Relaxed structures: ZnTiWO6

A uniaxial stress strained ZnTiWO6 along [100]. Positive strain is tensile. Indices refer to the conventional cell of the ordered crystal (Cm). The atoms and the rest of the lattice relaxed, so that the only stress is the imposed one.

ZnTiWO6 (Cm), -1% uniaxial strain along [100], relaxed in LDA (VASP):
{"group": "Cm", "cell": {"a": 9.401, "b": 3.705, "c": 6.37, "beta": 113.74}, "sites": [["O", "2a", 0.0125, 0, 0.7099], ["O", "2a", 0.1501, 0.5, 0.0912], ["O", "2a", 0.1881, 0.5, 0.5695], ["O", "2a", 0.3002, 0, 0.4304], ["O", "2a", 0.3351, 0, 0.8984], ["O", "2a", 0.4901, 0.5, 0.2959], ["Ti", "2a", 0.3149, 0.5, 0.3494], ["W", "2a", 0.1779, 0, 0.6297], ["Zn", "2a", 0.0312, 0, 0.0256]]}

ZnTiWO6 (Cm), +1% uniaxial strain along [100], relaxed in LDA (VASP):
{"group": "Cm", "cell": {"a": 9.591, "b": 3.69, "c": 6.357, "beta": 114.57}, "sites": [["O", "2a", 0.0155, 0, 0.7102], ["O", "2a", 0.1497, 0.5, 0.0921], ["O", "2a", 0.1886, 0.5, 0.5674], ["O", "2a", 0.2988, 0, 0.4313], ["O", "2a", 0.3344, 0, 0.8993], ["O", "2a", 0.4878, 0.5, 0.2941], ["Ti", "2a", 0.3164, 0.5, 0.3501], ["W", "2a", 0.1768, 0, 0.6289], ["Zn", "2a", 0.0319, 0, 0.0267]]}

ZnTiWO6 (Cm), +2% uniaxial strain along [100], relaxed in LDA (VASP):
{"group": "Cm", "cell": {"a": 9.686, "b": 3.682, "c": 6.351, "beta": 114.96}, "sites": [["O", "2a", 0.0169, 0, 0.7104], ["O", "2a", 0.1497, 0.5, 0.0926], ["O", "2a", 0.1887, 0.5, 0.5661], ["O", "2a", 0.2982, 0, 0.4318], ["O", "2a", 0.3339, 0, 0.8997], ["O", "2a", 0.4868, 0.5, 0.2931], ["Ti", "2a", 0.3172, 0.5, 0.3503], ["W", "2a", 0.1763, 0, 0.6286], ["Zn", "2a", 0.0324, 0, 0.0274]]}

ZnTiWO6 (Cm), +2% uniaxial strain along [100], other dimensions held, relaxed in LDA (VASP):
{"group": "Cm", "cell": {"a": 9.686, "b": 3.697, "c": 6.383, "beta": 114.57}, "sites": [["O", "2a", 0.0173, 0, 0.7114], ["O", "2a", 0.1505, 0.5, 0.0952], ["O", "2a", 0.188, 0.5, 0.5662], ["O", "2a", 0.2979, 0, 0.4309], ["O", "2a", 0.333, 0, 0.8956], ["O", "2a", 0.4867, 0.5, 0.2936], ["Ti", "2a", 0.3169, 0.5, 0.3509], ["W", "2a", 0.1761, 0, 0.6276], ["Zn", "2a", 0.0335, 0, 0.0286]]}
